Relaxed structures: InAlN2

One point defect at a time was put into InAlN2: Al vacancy; In vacancy; Al-on-In antisite. The perfect cell has 36 atoms. Its lattice was held, and the atoms relaxed.

A neutral Al vacancy in InAlN2 (P3m1), 36-atom cell, spin-polarized, relaxed in r2SCAN (VASP):
{"group": "R3m", "cell": {"a": 9.927, "c": 16.367}, "sites": [["Al", "3a", 0, 0, 0.4982], ["Al", "3a", 0, 0, 0.833], ["Al", "18c", 0.0057, 0.3348, 0.4979], ["In", "9b", 0.1038, 0.5519, 0.6662], ["In", "9b", 0.1107, 0.2214, 0.6646], ["In", "9b", 0.1111, 0.2222, 0.3313], ["N", "3a", 0, 0, 0.0348], ["N", "3a", 0, 0, 0.3836], ["N", "3a", 0, 0, 0.7189], ["N", "9b", 0.0653, 0.5327, 0.8707], ["N", "9b", 0.1108, 0.5554, 0.5319], ["N", "9b", 0.1108, 0.2217, 0.5316], ["N", "18c", 0.0024, 0.3351, 0.3851]]}

A neutral In vacancy in InAlN2 (P3m1), 36-atom cell, spin-polarized, relaxed in r2SCAN (VASP):
{"group": "R3m", "cell": {"a": 9.927, "c": 16.367}, "sites": [["Al", "9b", 0.2177, 0.1089, 0.6111], ["Al", "9b", 0.2202, 0.4403, 0.9415], ["Al", "9b", 0.222, 0.4441, 0.6104], ["In", "3a", 0, 0, 0.1102], ["In", "3a", 0, 0, 0.7791], ["In", "18c", 0.002, 0.3278, 0.4426], ["N", "3a", 0, 0, 0.2963], ["N", "3a", 0, 0, 0.6464], ["N", "3a", 0, 0, 0.9767], ["N", "9b", 0.218, 0.109, 0.4979], ["N", "9b", 0.2204, 0.4407, 0.8271], ["N", "9b", 0.2222, 0.4443, 0.497], ["N", "18c", 0.0004, 0.3335, 0.3096]]}

A neutral Al-on-In antisite in InAlN2 (P3m1), 36-atom cell, relaxed in r2SCAN (VASP):
{"group": "R3m", "cell": {"a": 9.927, "c": 16.367}, "sites": [["Al", "3a", 0, 0, 0.4462], ["Al", "9b", 0.2185, 0.1093, 0.6068], ["Al", "9b", 0.2202, 0.1101, 0.2789], ["Al", "9b", 0.222, 0.4441, 0.609], ["In", "3a", 0, 0, 0.1091], ["In", "3a", 0, 0, 0.7757], ["In", "18c", 0.0028, 0.3357, 0.11], ["N", "3a", 0, 0, 0.3229], ["N", "3a", 0, 0, 0.6427], ["N", "3a", 0, 0, 0.9761], ["N", "9b", 0.2015, 0.1008, 0.4908], ["N", "9b", 0.2215, 0.1107, 0.164], ["N", "9b", 0.222, 0.111, 0.8288], ["N", "18c", 0.0015, 0.3345, 0.3087]]}
